Relaxed structures: SrZrGe2O7

In SrZrGe2O7, one O atom in 21 (site 3 of 4) was replaced by N or Cl. All runs used one cell of 33 atoms, in which the atoms and the lattice relaxed.

SrZrGe2O7 (C2), relaxed in HSE06:
{"group": "C2", "cell": {"a": 7.194, "b": 8.92, "c": 4.863, "beta": 100.52}, "sites": [["Ge", "4c", 0.2156, 0.2736, 0.4241], ["O", "2b", 0, 0.1988, 0.5], ["O", "4c", 0.1215, 0.7785, 0.2676], ["O", "4c", 0.1755, 0.4408, 0.2357], ["O", "4c", 0.2207, 0.6332, 0.7915], ["Sr", "2a", 0, 0.9981, 0], ["Zr", "2a", 0, 0.5972, 0]]}

SrZrGe2O7 (C2), relaxed in PBEsol:
{"group": "C2", "cell": {"a": 7.187, "b": 8.88, "c": 4.859, "beta": 100.18}, "sites": [["Ge", "4c", 0.2176, 0.2741, 0.4271], ["O", "2b", 0, 0.1961, 0.5], ["O", "4c", 0.1196, 0.7803, 0.2632], ["O", "4c", 0.1786, 0.4419, 0.2337], ["O", "4c", 0.219, 0.6302, 0.7867], ["Sr", "2a", 0, 0.0007, 0], ["Zr", "2a", 0, 0.5963, 0]]}

SrZrGe2O7 (C2), relaxed in r2SCAN+D3(BJ)-ATM:
{"group": "C2", "cell": {"a": 7.2, "b": 8.851, "c": 4.85, "beta": 99.97}, "sites": [["Ge", "4c", 0.2172, 0.2738, 0.4287], ["O", "2b", 0, 0.1971, 0.5], ["O", "4c", 0.1226, 0.7806, 0.2627], ["O", "4c", 0.1785, 0.4407, 0.2349], ["O", "4c", 0.2173, 0.6302, 0.7822], ["Sr", "2a", 0, 0.0024, 0], ["Zr", "2a", 0, 0.5961, 0]]}

N substituting for O (site 3 of 4) in SrZrGe2O7 (C2), 1 in 21, spin-polarized, relaxed in HSE06:
33
Lattice="4.4695 -4.4406 -4.7731 -4.471 -4.5188 4.8443 -6.3327 0.0373 -4.7666" pbc="T T T"
Sr -1.928 -4.441 -9.431
O -3.404 -6.361 -6.032
O -0.162 -4.973 -5.894
O -4.55 -3.257 -5.759
Zr 0.862 -3.557 -4.794
Sr -2.766 -4.45 -4.67
Zr -6.324 -3.581 -4.735
O -4.539 -7.691 -3.761
O -0.894 -3.265 -3.755
O 1.942 -4.957 -3.66
O -5.263 -4.959 -3.576
O -5.641 -1.975 -3.473
O -2.122 -6.443 -3.441
Ge -5.159 -6.461 -2.689
Ge 2.039 -6.446 -2.748
Ge -1.536 -2.029 -2.684
O 0.428 -7.138 -2.43
O -6.767 -7.161 -2.339
O -3.142 -2.756 -2.302
Ge -8.389 -6.52 -1.952
Ge -1.184 -6.512 -1.989
Ge -4.753 -2.042 -1.993
O -4.261 -6.454 -1.209
O -0.619 -2.001 -1.219
O -8.234 -5.017 -1.069
O -1.031 -5.033 -1.075
O -1.822 -7.792 -0.979
O -5.452 -3.266 -0.964
Zr -7.254 -3.552 -0.009
Sr -3.635 -4.483 0.101
O -1.756 -3.274 1.028
N -6.118 -5.002 1.215
O -2.943 -6.488 1.334

N substituting for O (site 3 of 4) in SrZrGe2O7 (C2), 1 in 21, spin-polarized, relaxed in PBEsol:
33
Lattice="4.4483 -4.4067 -4.7548 -4.4565 -4.4987 4.8327 -6.3438 0.0357 -4.7858" pbc="T T T"
Sr -1.958 -4.386 -9.434
O -3.415 -6.302 -6.016
O -0.228 -4.931 -5.871
O -4.578 -3.277 -5.802
Zr -6.339 -3.572 -4.757
Zr 0.837 -3.539 -4.79
Sr -2.777 -4.393 -4.674
O -4.545 -7.669 -3.747
O 1.939 -4.912 -3.66
O -0.903 -3.24 -3.737
O -5.249 -4.916 -3.596
O -2.144 -6.383 -3.467
O -5.652 -1.95 -3.514
Ge -5.157 -6.415 -2.684
Ge 2.037 -6.395 -2.719
Ge -1.543 -1.982 -2.668
O -6.77 -7.148 -2.351
O 0.419 -7.124 -2.428
O -3.147 -2.757 -2.292
Ge -8.407 -6.491 -1.989
Ge -1.207 -6.481 -2.006
Ge -4.774 -2.032 -2.018
O -4.252 -6.397 -1.197
O -0.606 -1.974 -1.201
O -8.262 -4.993 -1.078
O -1.058 -5.01 -1.06
O -1.846 -7.797 -1.024
O -5.465 -3.287 -1.004
Zr -7.25 -3.551 -0.025
Sr -3.635 -4.431 0.099
O -1.742 -3.28 1.046
N -6.102 -4.939 1.214
O -2.933 -6.439 1.296

N substituting for O (site 3 of 4) in SrZrGe2O7 (C2), 1 in 21, spin-polarized, relaxed in r2SCAN:
33
Lattice="4.4576 -4.4231 -4.7586 -4.4611 -4.4968 4.8238 -6.367 0.0323 -4.7955" pbc="T T T"
Sr -1.958 -4.4 -9.474
O -3.448 -6.327 -6.038
O -0.219 -4.955 -5.892
O -4.601 -3.269 -5.818
Zr -6.358 -3.58 -4.765
Zr 0.843 -3.553 -4.791
Sr -2.777 -4.403 -4.712
O -4.553 -7.679 -3.748
O 1.94 -4.942 -3.661
O -0.901 -3.263 -3.728
O -5.277 -4.944 -3.605
O -2.131 -6.399 -3.476
O -5.654 -1.954 -3.52
Ge -5.18 -6.434 -2.696
Ge 2.035 -6.419 -2.727
Ge -1.552 -2.015 -2.675
O -6.792 -7.142 -2.357
O 0.418 -7.122 -2.423
O -3.161 -2.756 -2.3
Ge -8.426 -6.491 -2.009
Ge -1.204 -6.483 -2.017
Ge -4.781 -2.033 -2.03
O -4.286 -6.414 -1.214
O -0.635 -1.986 -1.208
O -8.289 -4.997 -1.104
O -1.061 -5.017 -1.076
O -1.849 -7.784 -1.034
O -5.483 -3.276 -1.023
Zr -7.27 -3.548 -0.037
Sr -3.629 -4.434 0.065
O -1.742 -3.278 1.055
N -6.118 -4.975 1.194
O -2.925 -6.446 1.294

N substituting for O (site 3 of 4) in SrZrGe2O7 (C2), 1 in 21, spin-polarized, relaxed in r2SCAN+D3(BJ)-ATM:
33
Lattice="4.4448 -4.4041 -4.7471 -4.4485 -4.4758 4.8103 -6.3641 0.0309 -4.7973" pbc="T T T"
Sr -1.963 -4.371 -9.474
O -3.454 -6.295 -6.027
O -0.236 -4.934 -5.882
O -4.608 -3.265 -5.83
Zr -6.355 -3.569 -4.767
Zr 0.836 -3.541 -4.784
Sr -2.775 -4.372 -4.717
O -4.546 -7.656 -3.735
O 1.938 -4.921 -3.656
O -0.899 -3.257 -3.712
O -5.268 -4.923 -3.61
O -2.13 -6.363 -3.484
O -5.647 -1.94 -3.531
Ge -5.173 -6.406 -2.693
Ge 2.032 -6.391 -2.715
Ge -1.552 -2.006 -2.667
O -6.785 -7.112 -2.358
O 0.415 -7.093 -2.417
O -3.16 -2.746 -2.298
Ge -8.421 -6.461 -2.024
Ge -1.209 -6.454 -2.024
Ge -4.781 -2.024 -2.041
O -4.283 -6.38 -1.21
O -0.639 -1.973 -1.2
O -1.854 -7.761 -1.052
O -8.292 -4.974 -1.112
O -1.07 -4.996 -1.074
O -5.482 -3.272 -1.042
Zr -7.259 -3.536 -0.046
Sr -3.621 -4.402 0.056
O -1.733 -3.274 1.065
N -6.101 -4.95 1.184
O -2.914 -6.412 1.278

Cl substituting for O (site 3 of 4) in SrZrGe2O7 (C2), 1 in 21, spin-polarized, relaxed in HSE06:
33
Lattice="4.6719 -4.574 -4.955 -4.5337 -4.4865 5.0028 -6.2894 0.1246 -4.7199" pbc="T T T"
O -3.426 -6.298 -6.165
O 0.126 -4.973 -6.089
O -4.333 -3.181 -5.648
Sr -2.243 -4.382 -5.197
Zr 1.216 -3.566 -4.954
Zr -6.085 -3.464 -4.516
O 2.397 -5.016 -3.961
O -4.585 -7.654 -3.784
O -0.361 -3.706 -3.766
O -2.154 -6.35 -3.549
O -5.314 -4.969 -3.447
O -5.432 -1.926 -3.346
Ge 2.211 -6.497 -3.062
O 0.508 -6.989 -2.855
Ge -5.088 -6.471 -2.603
Ge -1.475 -3.215 -2.369
Ge -1.067 -6.415 -2.196
O -6.666 -6.998 -1.956
Ge -4.661 -2.017 -1.773
Ge -8.346 -6.4 -1.748
O -3.186 -2.924 -1.533
O -1.003 -4.833 -1.356
O -0.47 -2.271 -1.266
O -4.102 -6.483 -1.167
O -1.496 -7.599 -0.999
O -8.464 -4.813 -0.985
O -5.685 -3.076 -0.796
Sr -0.043 -0.161 -0.21
Zr -7.519 -3.254 0.029
Sr -3.767 -4.491 0.289
O -1.704 -3.277 1.086
O -2.754 -6.495 1.388
Cl -6.405 -5.081 1.449

Cl substituting for O (site 3 of 4) in SrZrGe2O7 (C2), 1 in 21, spin-polarized, relaxed in PBEsol:
33
Lattice="4.6609 -4.5589 -4.9492 -4.5252 -4.4667 4.9904 -6.292 0.1188 -4.7259" pbc="T T T"
O -3.43 -6.28 -6.161
O 0.123 -4.937 -6.112
O -4.333 -3.209 -5.643
Sr -2.24 -4.383 -5.206
Zr 1.215 -3.558 -4.959
Zr -6.1 -3.464 -4.533
O 2.408 -4.986 -3.967
O -4.58 -7.644 -3.78
O -0.364 -3.771 -3.761
O -2.186 -6.311 -3.551
O -5.309 -4.939 -3.445
O -5.471 -1.899 -3.37
Ge 2.208 -6.473 -3.062
O 0.497 -6.989 -2.872
Ge -5.085 -6.448 -2.598
Ge -1.454 -3.152 -2.386
Ge -1.075 -6.371 -2.205
O -6.674 -7.005 -1.971
Ge -8.364 -6.391 -1.761
Ge -4.667 -2.007 -1.803
O -3.195 -2.945 -1.576
O -1.01 -4.795 -1.331
O -0.427 -2.22 -1.271
O -4.106 -6.447 -1.147
O -1.499 -7.574 -1.007
O -8.465 -4.797 -0.986
O -5.677 -3.072 -0.795
Sr -0.037 -0.141 -0.197
Zr -7.513 -3.256 0.026
Sr -3.769 -4.46 0.281
O -1.714 -3.281 1.067
O -2.78 -6.465 1.374
Cl -6.39 -5.068 1.444

Cl substituting for O (site 3 of 4) in SrZrGe2O7 (C2), 1 in 21, spin-polarized, relaxed in r2SCAN:
33
Lattice="4.6695 -4.5761 -4.9419 -4.5298 -4.4892 4.9916 -6.3005 0.1265 -4.7227" pbc="T T T"
O -3.446 -6.294 -6.153
O 0.109 -4.964 -6.094
O -4.345 -3.194 -5.662
Sr -2.253 -4.382 -5.189
Zr 1.213 -3.57 -4.947
Zr -6.098 -3.469 -4.522
O 2.403 -5.017 -3.951
O -4.591 -7.665 -3.775
O -0.355 -3.742 -3.737
O -2.165 -6.348 -3.544
O -5.296 -4.966 -3.447
O -5.432 -1.914 -3.363
Ge 2.208 -6.497 -3.05
O 0.501 -6.997 -2.855
Ge -5.09 -6.472 -2.601
Ge -1.484 -3.213 -2.366
Ge -1.074 -6.412 -2.193
O -6.674 -7.005 -1.968
Ge -8.356 -6.407 -1.764
Ge -4.665 -2.01 -1.787
O -3.18 -2.899 -1.515
O -1.03 -4.836 -1.334
O -0.465 -2.266 -1.274
O -4.109 -6.48 -1.16
O -1.496 -7.606 -1.003
O -8.475 -4.818 -1
O -5.687 -3.081 -0.815
Sr -0.041 -0.158 -0.214
Zr -7.524 -3.262 0.019
Sr -3.767 -4.486 0.293
O -1.702 -3.281 1.094
O -2.754 -6.492 1.376
Cl -6.413 -5.097 1.442

Cl substituting for O (site 3 of 4) in SrZrGe2O7 (C2), 1 in 21, spin-polarized, relaxed in r2SCAN+D3(BJ)-ATM:
33
Lattice="4.6589 -4.5631 -4.931 -4.5181 -4.4753 4.981 -6.2887 0.1273 -4.7156" pbc="T T T"
O -3.445 -6.271 -6.136
O 0.105 -4.947 -6.082
O -4.34 -3.19 -5.659
Sr -2.249 -4.366 -5.178
Zr 1.212 -3.56 -4.939
Zr -6.087 -3.461 -4.518
O 2.403 -5 -3.942
O -4.579 -7.649 -3.762
O -0.35 -3.734 -3.722
O -2.164 -6.324 -3.539
O -5.273 -4.947 -3.443
O -5.421 -1.903 -3.363
Ge 2.206 -6.478 -3.041
O 0.499 -6.977 -2.854
Ge -5.074 -6.45 -2.595
Ge -1.482 -3.204 -2.363
Ge -1.073 -6.391 -2.191
O -6.658 -6.979 -1.967
Ge -8.34 -6.386 -1.766
Ge -4.656 -2.003 -1.788
O -3.173 -2.889 -1.509
O -1.031 -4.822 -1.326
O -0.466 -2.256 -1.274
O -4.097 -6.455 -1.154
O -1.491 -7.588 -1.004
O -8.464 -4.801 -1.003
O -5.677 -3.077 -0.82
Sr -0.039 -0.156 -0.214
Zr -7.509 -3.254 0.017
Sr -3.762 -4.47 0.296
O -1.696 -3.276 1.097
O -2.744 -6.467 1.365
Cl -6.404 -5.087 1.438
